Crystal record: Hg2Pb3SnS6 (P3m1)

This crystal was modelled from Mg2Pb3SnS6 (P3m1; itself made from PbS by substitution) by replacing Mg by Hg.

VASP relaxed the cell in PBEsol, with PBE PAW potentials (S, Sn_d, Hg, Pb_d), a 450 eV cutoff, Gaussian smearing of 0.1 eV. That geometry also served for the hybrid HSE06 (VASP) and TM (VASP). A copy was also relaxed with the machine-learned potential PET-OMAD-S.

Computing times, on virtual CPUs of a shared Intel Xeon server
Method | k-points | One run
PBEsol (VASP) | 9×9×2 | not given
TM (VASP) | 9×9×2 | not given
r2SCAN (GPAW) | 9×9×2 | 5.8 min on 8 CPUs
HSE06 (VASP) | 8×8×2 | not given
N12-SX (VASP) | 5×5×1 | not given
PET-OMAD-S | n/a | under 1 s on 1 CPU
One run is the wall time to compute the 12-atom cell from scratch, at fixed geometry with those k-points, plus any analysis of its bands, orbitals and charges, which differs between methods. HSE06 (VASP) takes its exact exchange from every second k-point along each axis.

A machine-learned potential finds that this structure, once disturbed, distorts and gains at least 56 meV per atom. Spin-orbit coupling is left out of the properties listed below, though the crystal holds Hg and Pb. The formation energy's elemental references include the S8 molecule. TM is Tao and Mo's meta-GGA, which comes from an expansion of the density matrix. TM typically makes a semiconductor's gap 1.0 eV too narrow.

Method | Band gap (eV) | Formation energy (eV/atom) | Volume per atom (Å³)
PBEsol | 0.07 | −0.371 | 23.44
HSE06 | 0.42 | n/a | n/a
PET-OMAD-S | n/a | −0.374 | 23.38
TM | 0.19 | n/a | n/a

At 0 K, PET-OMAD-S finds it unstable, with imaginary vibration at the zone centre (down to 60i cm⁻¹).

The crystal is trigonal (P3m1). Its primitive cell in extended XYZ format, in Å:
12
Lattice="0 3.5182 2.0312 0 -3.5182 2.0312 19.6771 0 0" pbc="T T T"
Hg 10.07 0 0
Hg 13.011 -1.173 2.031
S 1.567 1.173 2.031
S 5.074 0 0
S 8.554 -1.173 2.031
S 11.539 1.173 2.031
S 14.535 0 0
S 17.731 -1.173 2.031
Sn 16.092 1.173 2.031
Pb 19.515 0 0
Pb 3.352 -1.173 2.031
Pb 6.863 1.173 2.031

Sn has 6 S at 2.82 to 2.86 Å; Hg has 6 S at 2.77 to 2.80 Å; Pb has 6 S at 2.89 to 2.95 Å.